Relaxed structures: MoCoNi2Si5

Films of MoCoNi2Si5 with (100) faces were cut to different thicknesses. Each has the bulk's composition, and bare surfaces. Indices refer to the conventional cell of the ordered crystal (I-4m2). The in-plane lattice was held at the bulk's, and all atoms relaxed.

The (100) surface of MoCoNi2Si5 (I-4m2), 3.8 Å film, relaxed in r2SCAN:
18
Lattice="16.9028 0 0 0 3.763 0 0 0 14.8791" pbc="T T F"
Si 0.732 0 5.846
Co 16.443 1.881 5.994
Ni 6.249 1.881 6.151
Si 4.88 0 6.351
Si 15.079 0 6.492
Si 7.558 0 6.684
Ni 2.641 0 7.069
Mo 12.596 0 7.206
Si 1.433 1.881 7.352
Si 9.885 0 7.527
Mo 4.144 1.881 7.673
Ni 11.093 1.881 7.811
Si 16.01 1.881 8.195
Si 6.627 1.881 8.387
Si 13.332 1.881 8.528
Ni 14.7 0 8.729
Co 7.992 0 8.886
Si 9.183 1.881 9.033

The (100) surface of MoCoNi2Si5 (I-4m2), 3.8 Å film, relaxed in PBEsol:
18
Lattice="16.8525 0 0 0 3.7586 0 0 0 14.8791" pbc="T T F"
Si 0.723 0 5.895
Co 16.37 1.879 6.021
Ni 6.233 1.879 6.165
Si 4.882 0 6.42
Si 15.014 0 6.486
Si 7.563 0 6.627
Ni 2.634 0 7.088
Mo 12.554 0 7.147
Si 1.437 1.879 7.415
Si 9.864 0 7.464
Mo 4.128 1.879 7.732
Ni 11.06 1.879 7.791
Si 15.989 1.879 8.252
Si 6.588 1.879 8.393
Si 13.308 1.879 8.46
Ni 14.66 0 8.714
Co 7.944 0 8.858
Si 9.15 1.879 8.984

The (100) surface of MoCoNi2Si5 (I-4m2), 5.6 Å film, relaxed in r2SCAN:
27
Lattice="16.9028 0 0 0 3.763 0 0 0 16.7582" pbc="T T F"
Si 7.43 0 6.346
Mo 12.68 0 6.429
Si 15.276 0 6.399
Si 9.879 0 6.511
Ni 5.994 1.881 6.455
Ni 11.231 1.881 6.602
Co 16.679 1.881 6.58
Si 0.947 0 6.656
Si 4.778 0 6.899
Ni 2.496 0 8.379
Co 8.477 0 8.379
Ni 13.977 0 8.379
Si 1.256 1.881 8.379
Mo 4.187 1.881 8.379
Si 7.167 1.881 8.379
Si 9.746 1.881 8.379
Si 12.601 1.881 8.379
Si 15.395 1.881 8.379
Si 4.778 0 9.86
Si 0.947 0 10.102
Si 9.879 0 10.247
Ni 11.231 1.881 10.156
Co 16.679 1.881 10.178
Mo 12.68 0 10.329
Ni 5.994 1.881 10.303
Si 7.43 0 10.412
Si 15.276 0 10.359

The (100) surface of MoCoNi2Si5 (I-4m2), 5.6 Å film, relaxed in PBEsol:
27
Lattice="16.8525 0 0 0 3.7586 0 0 0 16.7582" pbc="T T F"
Si 7.396 0 6.338
Si 15.219 0 6.364
Ni 5.969 1.879 6.431
Si 9.861 0 6.525
Mo 12.651 0 6.451
Ni 11.193 1.879 6.613
Co 16.636 1.879 6.571
Si 0.956 0 6.655
Si 4.753 0 6.899
Ni 2.51 0 8.379
Co 8.422 0 8.379
Ni 13.966 0 8.379
Si 1.265 1.879 8.379
Mo 4.192 1.879 8.379
Si 7.089 1.879 8.379
Si 9.698 1.879 8.379
Si 12.575 1.879 8.379
Si 15.376 1.879 8.379
Si 4.753 0 9.859
Si 0.956 0 10.103
Ni 11.193 1.879 10.146
Si 9.861 0 10.233
Co 16.636 1.879 10.187
Mo 12.651 0 10.307
Ni 5.969 1.879 10.327
Si 7.396 0 10.42
Si 15.219 0 10.394

The (100) surface of MoCoNi2Si5 (I-4m2), 7.5 Å film, relaxed in r2SCAN:
36
Lattice="16.9028 0 0 0 3.763 0 0 0 18.6373" pbc="T T F"
Si 6.798 0 6.391
Mo 12.935 0 6.425
Ni 5.408 1.881 6.424
Si 15.505 0 6.525
Si 3.868 0 6.565
Si 10.176 0 6.589
Ni 11.395 1.881 6.581
Si 1.363 0 6.677
Co 0.054 1.881 6.728
Co 8.404 0 8.093
Si 7.008 1.881 8.148
Si 9.671 1.881 8.178
Si 12.871 1.881 8.265
Mo 4.18 1.881 8.402
Ni 14.279 0 8.515
Si 15.688 1.881 8.524
Si 1.361 1.881 8.567
Ni 2.709 0 8.665
Ni 11.161 1.881 9.972
Si 7.237 0 10.113
Si 9.812 0 10.07
Ni 5.828 1.881 10.122
Mo 12.631 0 10.235
Si 4.42 0 10.372
Si 1.219 0 10.46
Si 15.459 0 10.49
Co 16.855 1.881 10.544
Co 8.505 0 11.909
Si 1.725 1.881 12.048
Si 9.814 1.881 11.96
Ni 2.944 0 12.057
Si 7.054 1.881 12.112
Si 12.319 1.881 12.072
Ni 13.859 0 12.213
Mo 4.484 1.881 12.213
Si 15.25 1.881 12.247

The (100) surface of MoCoNi2Si5 (I-4m2), 7.5 Å film, relaxed in PBEsol:
36
Lattice="16.8525 0 0 0 3.7586 0 0 0 18.6373" pbc="T T F"
Si 6.746 0 6.379
Mo 12.911 0 6.43
Ni 5.365 1.879 6.433
Si 15.455 0 6.508
Si 3.86 0 6.602
Si 10.163 0 6.563
Ni 11.371 1.879 6.564
Si 1.353 0 6.695
Co 0.05 1.879 6.758
Co 8.375 0 8.052
Si 6.977 1.879 8.132
Si 9.639 1.879 8.146
Si 12.845 1.879 8.252
Mo 4.164 1.879 8.437
Ni 14.264 0 8.515
Si 1.364 1.879 8.601
Si 15.648 1.879 8.565
Ni 2.695 0 8.699
Ni 11.121 1.879 9.939
Si 9.791 0 10.036
Si 7.222 0 10.073
Ni 5.838 1.879 10.122
Mo 12.59 0 10.2
Si 4.418 0 10.385
Si 1.213 0 10.491
Si 15.403 0 10.506
Co 16.801 1.879 10.585
Co 8.476 0 11.879
Si 9.779 1.879 11.943
Si 12.287 1.879 12.035
Ni 2.945 0 12.073
Si 1.737 1.879 12.075
Si 7.028 1.879 12.129
Ni 13.792 0 12.204
Mo 4.485 1.879 12.207
Si 15.172 1.879 12.259
